Relaxed structures: CSi3

In CSi3, one C atom in 7 was replaced by N, As or Sb. All runs used one cell of 28 atoms, in which the atoms and the lattice relaxed.

As substituting for C in CSi3 (R3m), 1 in 7, relaxed in PBEsol (VASP):
{"group": "R3", "cell": {"a": 9.14, "c": 17.736}, "sites": [["As", "3a", 0, 0, 0.6572], ["C", "9b", 0.0374, 0.2285, 0.3295], ["C", "9b", 0.1493, 0.7117, 0.6583], ["Si", "3a", 0, 0, 0.0238], ["Si", "3a", 0, 0, 0.1577], ["Si", "3a", 0, 0, 0.5245], ["Si", "9b", 0.0438, 0.2326, 0.2217], ["Si", "9b", 0.0513, 0.2441, 0.826], ["Si", "9b", 0.0517, 0.442, 0.3626], ["Si", "9b", 0.1324, 0.7217, 0.156], ["Si", "9b", 0.1366, 0.7104, 0.0248], ["Si", "9b", 0.1461, 0.7171, 0.5502]]}

Sb substituting for C in CSi3 (R3m), 1 in 7, relaxed in PBEsol (VASP):
{"group": "R3", "cell": {"a": 9.265, "c": 17.652}, "sites": [["C", "9b", 0.0449, 0.82, 0.152], ["C", "9b", 0.1417, 0.4418, 0.4788], ["Sb", "3a", 0, 0, 0.4865], ["Si", "3a", 0, 0, 0.1196], ["Si", "3a", 0, 0, 0.6293], ["Si", "3a", 0, 0, 0.9837], ["Si", "9b", 0.0431, 0.8014, 0.7842], ["Si", "9b", 0.0517, 0.815, 0.2607], ["Si", "9b", 0.0558, 0.7968, 0.6525], ["Si", "9b", 0.0985, 0.3724, 0.1125], ["Si", "9b", 0.1393, 0.4194, 0.9825], ["Si", "9b", 0.1451, 0.4351, 0.587]]}
